Relaxed structures: Zr2Cd

In Zr2Cd, every Cd atom was replaced by Mg or In. Each began in the structure of Zr2Cd, and the atoms and the lattice relaxed within its symmetry.

Zr2Cd (I4/mmm), relaxed in r2SCAN (our DFT code):
{"group": "I4/mmm", "cell": {"a": 3.094, "c": 13.948}, "sites": [["Cd", "2a", 0, 0, 0], ["Zr", "4e", 0, 0, 0.3314]]}

Zr2Cd (I4/mmm), relaxed in SG4 (VASP):
{"group": "I4/mmm", "cell": {"a": 3.046, "c": 13.891}, "sites": [["Cd", "2a", 0, 0, 0], ["Zr", "4e", 0, 0, 0.3317]]}

Zr2Cd (I4/mmm), relaxed in BLYP (VASP):
{"group": "I4/mmm", "cell": {"a": 3.136, "c": 14.365}, "sites": [["Cd", "2a", 0, 0, 0], ["Zr", "4e", 0, 0, 0.3292]]}

Zr2Cd (I4/mmm), relaxed in HSEsol (our DFT code):
{"group": "I4/mmm", "cell": {"a": 3.069, "c": 13.867}, "sites": [["Cd", "2a", 0, 0, 0], ["Zr", "4e", 0, 0, 0.33]]}

Zr2Cd (I4/mmm), relaxed in HSE06 (our DFT code):
{"group": "I4/mmm", "cell": {"a": 3.1, "c": 14.044}, "sites": [["Cd", "2a", 0, 0, 0], ["Zr", "4e", 0, 0, 0.329]]}

Zr2Cd (I4/mmm), relaxed in LDA (CP2K):
{"group": "I4/mmm", "cell": {"a": 3.002, "c": 13.825}, "sites": [["Cd", "2a", 0, 0, 0], ["Zr", "4e", 0, 0, 0.3321]]}

Zr2Mg (I4/mmm), relaxed in r2SCAN (our DFT code):
{"group": "I4/mmm", "cell": {"a": 3.077, "c": 14.74}, "sites": [["Mg", "2a", 0, 0, 0], ["Zr", "4e", 0, 0, 0.3261]]}

Zr2Mg (I4/mmm), relaxed in PBEsol (our DFT code):
{"group": "I4/mmm", "cell": {"a": 3.027, "c": 14.589}, "sites": [["Mg", "2a", 0, 0, 0], ["Zr", "4e", 0, 0, 0.3269]]}

Zr2Mg (I4/mmm), relaxed in HSE06 (our DFT code):
{"group": "I4/mmm", "cell": {"a": 3.096, "c": 14.709}, "sites": [["Mg", "2a", 0, 0, 0], ["Zr", "4e", 0, 0, 0.3244]]}

Zr2In (I4/mmm), relaxed in PBEsol (our DFT code):
{"group": "I4/mmm", "cell": {"a": 3.076, "c": 13.859}, "sites": [["In", "2a", 0, 0, 0], ["Zr", "4e", 0, 0, 0.3337]]}

Zr2In (I4/mmm), relaxed in SG4 (VASP):
{"group": "I4/mmm", "cell": {"a": 3.083, "c": 13.86}, "sites": [["In", "2a", 0, 0, 0], ["Zr", "4e", 0, 0, 0.3338]]}

Zr2In (I4/mmm), relaxed in BLYP (VASP):
{"group": "I4/mmm", "cell": {"a": 3.167, "c": 14.324}, "sites": [["In", "2a", 0, 0, 0], ["Zr", "4e", 0, 0, 0.3308]]}

Zr2In (I4/mmm), relaxed in HSEsol (our DFT code):
{"group": "I4/mmm", "cell": {"a": 3.079, "c": 13.89}, "sites": [["In", "2a", 0, 0, 0], ["Zr", "4e", 0, 0, 0.3336]]}

Zr2In (I4/mmm), relaxed in HSE06 (our DFT code):
{"group": "I4/mmm", "cell": {"a": 3.111, "c": 14.001}, "sites": [["In", "2a", 0, 0, 0], ["Zr", "4e", 0, 0, 0.3331]]}

Zr2In (I4/mmm), relaxed in LDA (CP2K):
{"group": "I4/mmm", "cell": {"a": 3.048, "c": 13.752}, "sites": [["In", "2a", 0, 0, 0], ["Zr", "4e", 0, 0, 0.3339]]}

Zr2Mg (I4/mmm), held on the lattice of Zr2Cd, relaxed in r2SCAN (our DFT code):
{"group": "I4/mmm", "cell": {"a": 3.094, "c": 13.948}, "sites": [["Mg", "2a", 0, 0, 0], ["Zr", "4e", 0, 0, 0.3288]]}

Zr2Mg (I4/mmm), held on the lattice of Zr2Cd, relaxed in PBEsol (our DFT code):
{"group": "I4/mmm", "cell": {"a": 3.033, "c": 13.9}, "sites": [["Mg", "2a", 0, 0, 0], ["Zr", "4e", 0, 0, 0.3294]]}

Zr2Mg (I4/mmm), held on the lattice of Zr2Cd, relaxed in HSE06 (our DFT code):
{"group": "I4/mmm", "cell": {"a": 3.1, "c": 14.044}, "sites": [["Mg", "2a", 0, 0, 0], ["Zr", "4e", 0, 0, 0.3269]]}
